Relaxed structures: K4HClBr2

In K4HClBr2, a fraction x of the K atoms was replaced by Rb. Every composition used one cell of 16 atoms with 8 of these sites, and the atoms and the lattice relaxed.

K4HClBr2 (P2/m), relaxed in HSE06 (VASP):
{"group": "P2/m", "cell": {"a": 7.823, "b": 4.518, "c": 7.85, "beta": 109.32}, "sites": [["Br", "1f", 0, 0.5, 0.5], ["Br", "1g", 0.5, 0, 0.5], ["Cl", "1e", 0.5, 0.5, 0], ["H", "1a", 0, 0, 0], ["K", "2m", 0.2473, 0, 0.7684], ["K", "2n", 0.2357, 0.5, 0.2281]]}

K4HClBr2 (P2/m), relaxed in PBEsol (GPAW):
{"group": "P2/m", "cell": {"a": 7.661, "b": 4.425, "c": 7.7, "beta": 109.28}, "sites": [["Br", "1f", 0, 0.5, 0.5], ["Br", "1g", 0.5, 0, 0.5], ["Cl", "1e", 0.5, 0.5, 0], ["H", "1a", 0, 0, 0], ["K", "2m", 0.2471, 0, 0.7691], ["K", "2n", 0.2351, 0.5, 0.2272]]}

RbK7H2Cl2Br4 (Cm), relaxed in PBEsol (GPAW):
{"group": "Cm", "cell": {"a": 15.395, "b": 8.943, "c": 8.964, "beta": 125.28}, "sites": [["Br", "2a", 0.4966, 0.5, 0.497], ["Br", "2a", 0.4996, 0, 0.4993], ["Br", "4b", 0.2499, 0.2544, 0.4954], ["Cl", "4b", 0.2499, 0.2546, 0.0043], ["H", "2a", 0.0041, 0.5, 0.0029], ["H", "2a", 0.4997, 0.5, 0.0001], ["K", "2a", 0.2359, 0.5, 0.2275], ["K", "2a", 0.2387, 0, 0.2309], ["K", "2a", 0.2608, 0.5, 0.7687], ["K", "4b", 0.0041, 0.2497, 0.7709], ["K", "4b", 0.4962, 0.2514, 0.2299], ["Rb", "2a", 0.2645, 0, 0.7727]]}

RbK7H2Cl2Br4 (Cm), relaxed in r2SCAN (VASP):
{"group": "Cm", "cell": {"a": 15.601, "b": 9.059, "c": 9.072, "beta": 125.34}, "sites": [["Br", "2a", 0.4967, 0.5, 0.497], ["Br", "2a", 0.4995, 0, 0.4989], ["Br", "4b", 0.2498, 0.2543, 0.4953], ["Cl", "4b", 0.2498, 0.2549, 0.0044], ["H", "2a", 0.0043, 0.5, 0.003], ["H", "2a", 0.4997, 0.5, 0], ["K", "2a", 0.2363, 0.5, 0.2281], ["K", "2a", 0.2389, 0, 0.2311], ["K", "2a", 0.2603, 0.5, 0.7681], ["K", "4b", 0.0041, 0.2498, 0.7703], ["K", "4b", 0.4962, 0.2515, 0.2302], ["Rb", "2a", 0.2645, 0, 0.7732]]}

Rb2K2HClBr2 (P2/m), relaxed in HSE06 (VASP):
{"group": "P2/m", "cell": {"a": 7.977, "b": 4.697, "c": 8.012, "beta": 108.27}, "sites": [["Br", "1f", 0, 0.5, 0.5], ["Br", "1g", 0.5, 0, 0.5], ["Cl", "1e", 0.5, 0.5, 0], ["H", "1a", 0, 0, 0], ["K", "2n", 0.2451, 0.5, 0.2375], ["Rb", "2m", 0.2413, 0, 0.7743]]}

Rb2K2HClBr2 (P2/m), relaxed in PBEsol (GPAW):
{"group": "P2/m", "cell": {"a": 7.817, "b": 4.606, "c": 7.868, "beta": 108.28}, "sites": [["Br", "1f", 0, 0.5, 0.5], ["Br", "1g", 0.5, 0, 0.5], ["Cl", "1e", 0.5, 0.5, 0], ["H", "1a", 0, 0, 0], ["K", "2n", 0.2444, 0.5, 0.2365], ["Rb", "2m", 0.2414, 0, 0.7746]]}

Rb2K2HClBr2 (P2/m), relaxed in r2SCAN (VASP):
{"group": "P2/m", "cell": {"a": 7.923, "b": 4.664, "c": 7.959, "beta": 108.29}, "sites": [["Br", "1f", 0, 0.5, 0.5], ["Br", "1g", 0.5, 0, 0.5], ["Cl", "1e", 0.5, 0.5, 0], ["H", "1a", 0, 0, 0], ["K", "2n", 0.2448, 0.5, 0.237], ["Rb", "2m", 0.2418, 0, 0.7746]]}

Rb7KH2Cl2Br4 (Cm), relaxed in PBEsol (GPAW):
{"group": "Cm", "cell": {"a": 15.976, "b": 9.278, "c": 9.299, "beta": 125.25}, "sites": [["Br", "2a", 0.0048, 0, 0.505], ["Br", "2a", 0.5, 0, 0.5002], ["Br", "4b", 0.25, 0.2465, 0.5034], ["Cl", "2a", 0.4951, 0, 0.9954], ["Cl", "2a", 0.5, 0.5, 0.0002], ["H", "4b", 0.2502, 0.2479, 0.9985], ["K", "2a", 0.2539, 0, 0.7645], ["Rb", "2a", 0.2461, 0, 0.2255], ["Rb", "2a", 0.2464, 0.5, 0.2329], ["Rb", "2a", 0.2539, 0.5, 0.7728], ["Rb", "4b", 0.0121, 0.25, 0.7701], ["Rb", "4b", 0.4876, 0.2499, 0.2298]]}

Rb7KH2Cl2Br4 (Cm), relaxed in r2SCAN (VASP):
{"group": "Cm", "cell": {"a": 16.191, "b": 9.398, "c": 9.411, "beta": 125.31}, "sites": [["Br", "2a", 0.0001, 0.5, 0.5003], ["Br", "2a", 0.0049, 0, 0.5051], ["Br", "4b", 0.25, 0.2464, 0.5035], ["Cl", "2a", 0, 0, 0.0003], ["Cl", "2a", 0.4949, 0, 0.9952], ["H", "4b", 0.2502, 0.2476, 0.9983], ["K", "2a", 0.2539, 0, 0.764], ["Rb", "2a", 0.2461, 0, 0.2255], ["Rb", "2a", 0.2462, 0.5, 0.2329], ["Rb", "2a", 0.254, 0.5, 0.7731], ["Rb", "4b", 0.0119, 0.25, 0.7702], ["Rb", "4b", 0.4878, 0.2499, 0.2299]]}

Rb4HClBr2 (P2/m), relaxed in HSE06 (VASP):
{"group": "P2/m", "cell": {"a": 8.202, "b": 4.738, "c": 8.237, "beta": 109.31}, "sites": [["Br", "1f", 0, 0.5, 0.5], ["Br", "1g", 0.5, 0, 0.5], ["Cl", "1e", 0.5, 0.5, 0], ["H", "1a", 0, 0, 0], ["Rb", "2m", 0.2475, 0, 0.7678], ["Rb", "2n", 0.2363, 0.5, 0.2289]]}
